Relaxed structures: ZrPtS2Se2

Shear strain was applied to ZrPtS2Se2 between [0001] and [1-100]. The strain is the decrease of the right angle between them, in hundredths of a radian. Indices refer to the conventional cell of the ordered crystal (P3m1). Only the atoms relaxed in the strained cells.

ZrPtS2Se2 (P3m1), +0.75% shear strain between [0001] and [1-100], relaxed in PBE+D3(BJ) (GPAW):
{"group": "Cm", "cell": {"a": 6.364, "b": 3.674, "c": 11.222, "beta": 90.43}, "sites": [["Pt", "2a", 0.1669, 0.5, 0.6252], ["S", "2a", 0.1681, 0.5, 0.2534], ["S", "2a", 0.4982, 0.5, 0.9965], ["Se", "2a", 0.3351, 0, 0.744], ["Se", "2a", 0.4987, 0.5, 0.5058], ["Zr", "2a", 0.333, 0, 0.125]]}

ZrPtS2Se2 (P3m1), +1.5% shear strain between [0001] and [1-100], relaxed in PBE+D3(BJ) (GPAW):
{"group": "Cm", "cell": {"a": 6.364, "b": 3.674, "c": 11.223, "beta": 90.86}, "sites": [["Pt", "2a", 0.1674, 0.5, 0.6252], ["S", "2a", 0.1694, 0.5, 0.2534], ["S", "2a", 0.4962, 0.5, 0.9965], ["Se", "2a", 0.337, 0, 0.744], ["Se", "2a", 0.4976, 0.5, 0.5058], ["Zr", "2a", 0.3325, 0, 0.125]]}

ZrPtS2Se2 (P3m1), +2.25% shear strain between [0001] and [1-100], relaxed in PBE+D3(BJ) (GPAW):
{"group": "Cm", "cell": {"a": 6.364, "b": 3.674, "c": 11.223, "beta": 91.29}, "sites": [["Pt", "2a", 0.168, 0.5, 0.6252], ["S", "2a", 0.1705, 0.5, 0.2534], ["S", "2a", 0.4941, 0.5, 0.9966], ["Se", "2a", 0.3391, 0, 0.744], ["Se", "2a", 0.4966, 0.5, 0.5058], ["Zr", "2a", 0.3318, 0, 0.1251]]}
